Relaxed structures: Sn3SiGe2C6

Films of Sn3SiGe2C6 with (010) faces were cut to different thicknesses. Each has the bulk's composition, and bare surfaces. Indices refer to the conventional cell of the ordered crystal (Cm). On the hexagonal axes of the simpler crystal in which Ge and Si aren't told apart, (010) is of the type {11-20}. The in-plane lattice was held at the bulk's, and all atoms relaxed.

The (010) surface of Sn3SiGe2C6 (Cm), 5.1 Å film, relaxed in PBE:
12
Lattice="5.9142 -0.0001 0 -1.9592 5.563 0 0 0 16.419" pbc="T T F"
C 0.089 2.193 6.32
Sn 5.89 0.009 6.421
Ge 1.822 2.842 6.774
C 2.125 4.671 7.444
Si 2.742 0.117 8.209
C 2.902 1.936 8.209
Sn -0.919 2.77 8.209
C -0.856 4.951 8.209
C 2.125 4.671 8.975
Ge 1.822 2.842 9.645
Sn 5.89 0.009 9.998
C 0.089 2.193 10.099

The (010) surface of Sn3SiGe2C6 (Cm), 10.2 Å film, relaxed in PBE:
24
Lattice="5.9142 -0.0001 0 -1.9592 5.563 0 0 0 21.5279" pbc="T T F"
C 0.109 2.199 6.243
Sn 5.835 0.116 6.598
C 1.985 4.781 6.818
Ge 1.785 2.881 6.877
Sn -0.973 2.769 8.091
C 2.913 1.915 8.234
C -0.753 4.905 8.15
Si 1.023 5.521 8.226
C 0.094 2.109 9.879
Ge 1.956 2.76 9.939
C 1.864 4.842 9.882
Sn -1.949 5.532 9.892
C 2.843 2.061 11.646
Sn -0.969 2.751 11.636
C -0.885 4.891 11.649
Ge 0.977 5.541 11.589
Si 2.002 2.74 13.302
C 1.934 4.697 13.294
C 0.226 2.124 13.378
Sn -1.953 5.551 13.437
Ge 2.764 0.099 14.651
C 2.965 1.999 14.71
Sn 4.855 2.898 14.93
C -0.871 4.98 15.285

The (010) surface of Sn3SiGe2C6 (Cm), 15.3 Å film, relaxed in PBE:
36
Lattice="5.9142 -0.0001 0 -1.9592 5.563 0 0 0 26.6368" pbc="T T F"
C 0.123 2.211 6.23
Sn 5.842 0.128 6.587
C 1.997 4.791 6.84
Ge 1.791 2.891 6.895
Sn -0.966 2.78 8.081
C -0.746 4.915 8.136
Si 1.029 5.528 8.247
C 2.919 1.925 8.265
C 0.093 2.116 9.863
C 1.855 4.855 9.912
Sn 3.956 5.543 9.858
Ge 1.951 2.77 9.977
Sn 4.94 2.76 11.609
C -0.888 4.89 11.595
Ge 0.97 5.533 11.639
C 2.842 2.06 11.712
C 0.171 2.128 13.318
Si 1.947 2.755 13.318
C 1.883 4.738 13.318
Sn 3.945 5.547 13.318
C 2.842 2.06 14.924
Sn 4.94 2.76 15.028
C -0.888 4.89 15.042
Ge 0.97 5.533 14.998
Ge 1.951 2.77 16.66
C 1.855 4.855 16.724
C 0.093 2.116 16.774
Sn 3.956 5.543 16.778
C 2.919 1.925 18.372
Si 1.029 5.528 18.39
C -0.746 4.915 18.501
Sn -0.966 2.78 18.556
Ge 1.791 2.891 19.742
C 1.997 4.791 19.797
Sn 5.842 0.128 20.049
C 0.123 2.211 20.407
